Relaxed structures: AuCu

The amount of Ge in AuCu was varied, by putting it in place of one Au atom in cells of 32, 16 and 8 atoms. In each cell the atoms and the lattice relaxed.

AuCu (P4/mmm), relaxed in HSE06:
{"group": "P4/mmm", "cell": {"a": 2.809, "c": 3.753}, "sites": [["Au", "1d", 0.5, 0.5, 0.5], ["Cu", "1a", 0, 0, 0]]}

Ge substituting for Au in AuCu (P4/mmm), 6.25% Ge, relaxed in r2SCAN:
{"group": "I4/mmm", "cell": {"a": 8.175, "c": 13.877}, "sites": [["Au", "2a", 0, 0, 0], ["Au", "4c", 0, 0.5, 0], ["Au", "4d", 0, 0.5, 0.25], ["Au", "4e", 0, 0, 0.246], ["Au", "8f", 0.25, 0.25, 0.25], ["Au", "8h", 0.2497, 0.2497, 0], ["Cu", "16n", 0, 0.2429, 0.3761], ["Cu", "16n", 0, 0.2517, 0.1245], ["Ge", "2b", 0, 0, 0.5]]}

Ge substituting for Au in AuCu (P4/mmm), 6.25% Ge, relaxed in PBEsol:
{"group": "I4/mmm", "cell": {"a": 8.077, "c": 13.913}, "sites": [["Au", "2a", 0, 0, 0], ["Au", "4c", 0, 0.5, 0], ["Au", "4d", 0, 0.5, 0.25], ["Au", "4e", 0, 0, 0.247], ["Au", "8f", 0.25, 0.25, 0.25], ["Au", "8h", 0.2499, 0.2499, 0.5], ["Cu", "16n", 0, 0.2442, 0.3759], ["Cu", "16n", 0, 0.2512, 0.1245], ["Ge", "2b", 0, 0, 0.5]]}

Ge substituting for Au in AuCu (P4/mmm), 6.25% Ge, relaxed in HSE06 (doubtful: it relaxed to a cell whose proportions differ from the given one's by over 8%):
{"group": "I4/mmm", "cell": {"a": 8.015, "c": 14.731}, "sites": [["Au", "2a", 0, 0, 0], ["Au", "4c", 0, 0.5, 0], ["Au", "4d", 0, 0.5, 0.25], ["Au", "4e", 0, 0, 0.2477], ["Au", "8f", 0.25, 0.25, 0.25], ["Au", "8h", 0.2488, 0.2488, 0.5], ["Cu", "16n", 0, 0.2451, 0.3754], ["Cu", "16n", 0, 0.2516, 0.1247], ["Ge", "2b", 0, 0, 0.5]]}

Ge substituting for Au in AuCu (P4/mmm), 12.5% Ge, relaxed in r2SCAN:
{"group": "I4/mmm", "cell": {"a": 8.167, "c": 6.936}, "sites": [["Au", "2a", 0, 0, 0], ["Au", "4c", 0, 0.5, 0], ["Au", "8h", 0.249, 0.249, 0], ["Cu", "16n", 0, 0.2445, 0.254], ["Ge", "2b", 0, 0, 0.5]]}

Ge substituting for Au in AuCu (P4/mmm), 12.5% Ge, relaxed in PBEsol:
{"group": "I4/mmm", "cell": {"a": 8.055, "c": 6.981}, "sites": [["Au", "2a", 0, 0, 0], ["Au", "4c", 0, 0.5, 0], ["Au", "8h", 0.2497, 0.2497, 0], ["Cu", "16n", 0, 0.2453, 0.2529], ["Ge", "2b", 0, 0, 0.5]]}

Ge substituting for Au in AuCu (P4/mmm), 12.5% Ge, relaxed in HSE06:
{"group": "I4/mmm", "cell": {"a": 8.06, "c": 7.266}, "sites": [["Au", "2a", 0, 0, 0], ["Au", "4c", 0, 0.5, 0], ["Au", "8h", 0.2487, 0.2487, 0.5], ["Cu", "16n", 0, 0.246, 0.251], ["Ge", "2b", 0, 0, 0.5]]}

Ge substituting for Au in AuCu (P4/mmm), 25% Ge, relaxed in r2SCAN:
{"group": "I4/mmm", "cell": {"a": 5.664, "c": 7.186}, "sites": [["Au", "2a", 0, 0, 0], ["Au", "4c", 0, 0.5, 0], ["Cu", "8f", 0.25, 0.25, 0.25], ["Ge", "2b", 0, 0, 0.5]]}

Ge substituting for Au in AuCu (P4/mmm), 25% Ge, relaxed in PBEsol:
{"group": "I4/mmm", "cell": {"a": 5.63, "c": 7.129}, "sites": [["Au", "2a", 0, 0, 0], ["Au", "4c", 0, 0.5, 0], ["Cu", "8f", 0.25, 0.25, 0.25], ["Ge", "2b", 0, 0, 0.5]]}

Ge substituting for Au in AuCu (P4/mmm), 25% Ge, relaxed in HSE06:
{"group": "I4/mmm", "cell": {"a": 5.632, "c": 7.416}, "sites": [["Au", "2a", 0, 0, 0], ["Au", "4c", 0, 0.5, 0], ["Cu", "8f", 0.25, 0.25, 0.25], ["Ge", "2b", 0, 0, 0.5]]}
